Ba2Mn3Ge (Pmc21)

The starting structure is that of Eu2Zn3Ge (Pmc21), with Zn replaced by Mn, and Eu replaced by Ba.

Method
VASP relaxed the atoms and the lattice in PBE, with PBE PAW potentials (Mn_pv, Ge_d, Ba_sv_GW), a 520 eV cutoff, Gaussian smearing of 0.1 eV and 6×3×2 k-points along the computed cell's own vectors. The spins are collinear and spin–orbit coupling is left out, so no moment has an orbital part. An atom's moment is the part within a sphere round it, so the atoms' moments needn't add up to the cell's. In a test, such moments on V to Ni lay typically 0.2 to 0.4 μB from measured ordered moments. In a test, a search of spin orders like the one below ended with antiparallel spins for three in four known antiferromagnets, and with parallel ones for seven in eight ferromagnets.

Computing times, on virtual CPUs of a shared Intel Xeon server
Method | k-points | Work | Runs | Total CPU time
PBE (VASP) | 6×3×2 | 1 cell of 24 atoms, relaxed | 19 | 37 h
A total includes any relaxation, mostly from another method's geometry, and further runs for band edges, spin states, other properties or references, whose cells and meshes can differ.

The atoms moved far, or the cell changed much in shape, as it relaxed. So its bonds may not be those of the starting structure. The PBE formation energy is against the pure elements, each relaxed by the same method, and has no fitted corrections. In a test on known compounds, such values lay typically 0.05 eV per atom from measured enthalpies, and over 0.18 in one case of ten.

Results
Property | Method and value
Net spin moment of the 24-atom cell | PBE gives 0.00 μB
Formation energy | PBE gives 0.222 eV/atom
Volume | PBE gives 27.84 Å³ per atom

In PBE the state given has antiparallel spins that cancel, and no gap or one of under 0.1 eV. Its spins started with sizes of 4 μB on Mn. The cell was doubled to hold this order. The crystal was first relaxed from a start with parallel spins, and two other patterns of signs were then tried at that geometry. The lower lay 107 meV per atom of Mn below the first state, so it was relaxed in its turn and is the one given. The first had parallel spins, with a net moment of 42.72 μB for this cell. An order that wasn't tried may lie lower. The relaxation kept the symmetry of the atoms and their starting spins. Any distortions of under 0.02 Å were then averaged out.

As the formation energy is positive, the crystal is unstable against its elements in this method.

Structure
The crystal is orthorhombic (Pmc21). Its 24-atom cell in extended XYZ format, in Å:
24
Lattice="-4.1353 0 0 0 0 -8.0203 0 -20.1444 0" pbc="T T T"
Mn 0 -17.976 -6.854
Mn 0 -12.241 -2.844
Mn 0 -18.405 -4.333
Mn 0 -11.812 -0.323
Mn -2.068 -17.465 -5.273
Mn -2.068 -12.752 -1.263
Mn 0 -7.904 -6.854
Mn 0 -2.168 -2.844
Mn 0 -8.333 -4.333
Mn 0 -1.74 -0.323
Mn -2.068 -7.392 -5.273
Mn -2.068 -2.68 -1.263
Ge -2.068 -16.801 -7.682
Ge -2.068 -13.415 -3.672
Ge -2.068 -6.729 -7.682
Ge -2.068 -3.343 -3.672
Ba 0 -15.718 -2.179
Ba 0 -14.499 -6.189
Ba -2.068 -19.484 -1.75
Ba -2.068 -10.733 -5.761
Ba 0 -5.646 -2.179
Ba 0 -4.427 -6.189
Ba -2.068 -9.411 -1.75
Ba -2.068 -0.661 -5.761

Spin moments in μB, in the same order of atoms:
PBE: 3.45 3.45 3.35 3.35 −3.21 −3.21 −3.45 −3.45 −3.35 −3.35 3.21 3.21 −0.04 −0.04 0.04 0.04 0.01 0.01 0.02 0.02 −0.01 −0.01 −0.02 −0.02